Relaxed structures: Y5Ir4Ni

Films of Y5Ir4Ni were cut with (110) or (101) faces. Each has the bulk's composition, and bare surfaces. Indices refer to the conventional cell of the ordered crystal (P4/mmm). On the cubic axes of the simpler crystal in which Ni and Ir aren't told apart, (110) is of the type {110} and (101) is of the type {510}. The in-plane lattice was held at the bulk's, and all atoms relaxed.

Y5Ir4Ni (P4/mmm), relaxed in PBEsol:
{"group": "P4/mmm", "cell": {"a": 3.333, "c": 17.326}, "sites": [["Ir", "2h", 0.5, 0.5, 0.1008], ["Ir", "2h", 0.5, 0.5, 0.3031], ["Ni", "1d", 0.5, 0.5, 0.5], ["Y", "1a", 0, 0, 0], ["Y", "2g", 0, 0, 0.2011], ["Y", "2g", 0, 0, 0.4011]]}

The (110) surface of Y5Ir4Ni (P4/mmm), 9.4 Å film, relaxed in r2SCAN:
40
Lattice="17.5404 0 0 0 4.7504 0 0 0 20.0707" pbc="T T F"
Y 0 2.375 6.329
Y 3.453 2.375 6.335
Y 14.087 2.375 6.335
Y 6.872 2.375 6.383
Y 10.669 2.375 6.383
Ir 1.739 0 6.634
Ir 15.801 0 6.634
Ir 5.242 0 6.665
Ir 12.298 0 6.665
Ni 8.77 0 6.917
Ni 8.77 2.375 8.359
Ir 1.739 2.375 8.743
Ir 15.801 2.375 8.743
Y 0 0 8.841
Y 3.463 0 8.845
Y 14.078 0 8.845
Ir 5.241 2.375 8.769
Ir 12.3 2.375 8.769
Y 6.957 0 8.866
Y 10.583 0 8.866
Y 0 2.375 11.23
Y 3.463 2.375 11.226
Y 6.957 2.375 11.205
Y 10.583 2.375 11.205
Y 14.078 2.375 11.226
Ir 1.739 0 11.328
Ir 5.241 0 11.301
Ir 12.3 0 11.301
Ir 15.801 0 11.328
Ni 8.77 0 11.712
Ni 8.77 2.375 13.154
Ir 1.739 2.375 13.436
Ir 5.242 2.375 13.406
Ir 12.298 2.375 13.406
Ir 15.801 2.375 13.436
Y 0 0 13.742
Y 3.453 0 13.736
Y 6.872 0 13.688
Y 10.669 0 13.688
Y 14.087 0 13.736

The (110) surface of Y5Ir4Ni (P4/mmm), 9.4 Å film, relaxed in PBEsol:
40
Lattice="17.3257 0 0 0 4.7138 0 0 0 20.0707" pbc="T T F"
Y 0 2.357 6.361
Y 3.424 2.357 6.368
Y 6.813 2.357 6.417
Y 10.513 2.357 6.417
Y 13.902 2.357 6.368
Ir 1.721 0 6.674
Ir 5.194 0 6.707
Ir 12.132 0 6.707
Ir 15.605 0 6.674
Ni 8.663 0 6.918
Ni 8.663 2.357 8.43
Ir 1.722 2.357 8.745
Ir 15.604 2.357 8.745
Ir 5.187 2.357 8.771
Ir 12.138 2.357 8.771
Y 0 0 8.861
Y 3.429 0 8.863
Y 6.893 0 8.888
Y 10.433 0 8.888
Y 13.896 0 8.863
Y 0 2.357 11.21
Y 3.429 2.357 11.208
Y 6.893 2.357 11.183
Y 10.433 2.357 11.183
Y 13.896 2.357 11.208
Ir 1.722 0 11.326
Ir 5.187 0 11.299
Ir 12.138 0 11.299
Ir 15.604 0 11.326
Ni 8.663 0 11.641
Ni 8.663 2.357 13.153
Ir 1.721 2.357 13.397
Ir 5.194 2.357 13.364
Ir 12.132 2.357 13.364
Ir 15.605 2.357 13.397
Y 0 0 13.71
Y 3.424 0 13.703
Y 6.813 0 13.654
Y 10.513 0 13.654
Y 13.902 0 13.703

The (101) surface of Y5Ir4Ni (P4/mmm), 9.8 Å film, relaxed in r2SCAN:
30
Lattice="17.8591 0 0 0 3.359 0 0 0 22.1718" pbc="T T F"
Ir 0.788 1.68 6.527
Ir 4.621 1.68 7.013
Y 9.895 0 7.212
Y 13.368 0 7.586
Y 16.883 0 7.658
Y 2.554 0 7.858
Y 6.252 0 8.317
Ni 8.528 1.68 8.744
Ir 11.539 1.68 8.924
Ir 14.928 1.68 9.215
Ir 0.561 1.68 9.502
Ir 4.116 1.68 9.811
Y 9.74 0 10.598
Y 13.134 0 10.944
Y 16.584 0 11.086
Ni 7.655 1.68 11.086
Y 2.176 0 11.228
Y 5.569 0 11.574
Ir 11.194 1.68 12.361
Ir 14.748 1.68 12.67
Ir 0.382 1.68 12.957
Ir 3.771 1.68 13.247
Ni 6.781 1.68 13.428
Y 9.058 0 13.855
Y 12.755 0 14.313
Y 16.286 0 14.513
Y 1.941 0 14.586
Y 5.415 0 14.96
Ir 10.689 1.68 15.159
Ir 14.522 1.68 15.644

The (101) surface of Y5Ir4Ni (P4/mmm), 9.8 Å film, relaxed in PBEsol:
30
Lattice="17.6434 0 0 0 3.3332 0 0 0 22.1718" pbc="T T F"
Ir 0.804 1.667 6.577
Ir 4.614 1.667 7.106
Y 9.804 0 7.184
Y 13.223 0 7.59
Y 16.683 0 7.679
Y 2.543 0 7.905
Y 6.227 0 8.412
Ni 8.497 1.667 8.728
Ir 11.418 1.667 8.918
Ir 14.755 1.667 9.229
Ir 0.557 1.667 9.516
Ir 4.073 1.667 9.855
Y 9.629 0 10.564
Y 12.979 0 10.93
Y 16.384 0 11.086
Ni 7.562 1.667 11.086
Y 2.146 0 11.242
Y 5.496 0 11.608
Ir 11.052 1.667 12.317
Ir 14.568 1.667 12.656
Ir 0.37 1.667 12.943
Ir 3.707 1.667 13.254
Ni 6.628 1.667 13.444
Y 8.898 0 13.76
Y 12.582 0 14.267
Y 16.085 0 14.493
Y 1.902 0 14.582
Y 5.32 0 14.988
Ir 10.511 1.667 15.066
Ir 14.321 1.667 15.595
